Relaxed structures: Sc5AlN6

In Sc5AlN6, every Al atom was replaced by Ga or In. Each began in the structure of Sc5AlN6, and the atoms and the lattice relaxed within its symmetry.

Sc5AlN6 (P-3m1), relaxed in PBEsol:
{"group": "P-3m1", "cell": {"a": 3.118, "c": 15.213}, "sites": [["Al", "1b", 0, 0, 0.5], ["N", "2c", 0, 0, 0.2558], ["N", "2d", "1/3", "2/3", 0.4262], ["N", "2d", "1/3", "2/3", 0.9147], ["Sc", "1a", 0, 0, 0], ["Sc", "2d", "1/3", "2/3", 0.1705], ["Sc", "2d", "1/3", "2/3", 0.6588]]}

Sc5GaN6 (P-3m1), relaxed in PBEsol:
{"group": "P-3m1", "cell": {"a": 3.142, "c": 15.227}, "sites": [["Ga", "1b", 0, 0, 0.5], ["N", "2c", 0, 0, 0.2547], ["N", "2d", "1/3", "2/3", 0.4227], ["N", "2d", "1/3", "2/3", 0.9151], ["Sc", "1a", 0, 0, 0], ["Sc", "2d", "1/3", "2/3", 0.1698], ["Sc", "2d", "1/3", "2/3", 0.6601]]}

Sc5InN6 (P-3m1), relaxed in PBEsol:
{"group": "P-3m1", "cell": {"a": 3.188, "c": 15.513}, "sites": [["In", "1b", 0, 0, 0.5], ["N", "2c", 0, 0, 0.2484], ["N", "2d", "1/3", "2/3", 0.4113], ["N", "2d", "1/3", "2/3", 0.9172], ["Sc", "1a", 0, 0, 0], ["Sc", "2d", "1/3", "2/3", 0.1656], ["Sc", "2d", "1/3", "2/3", 0.6684]]}

Sc5InN6 (P-3m1), relaxed in r2SCAN:
{"group": "P-3m1", "cell": {"a": 3.206, "c": 15.617}, "sites": [["In", "1b", 0, 0, 0.5], ["N", "2c", 0, 0, 0.2487], ["N", "2d", "1/3", "2/3", 0.412], ["N", "2d", "1/3", "2/3", 0.9171], ["Sc", "1a", 0, 0, 0], ["Sc", "2d", "1/3", "2/3", 0.1658], ["Sc", "2d", "1/3", "2/3", 0.6681]]}
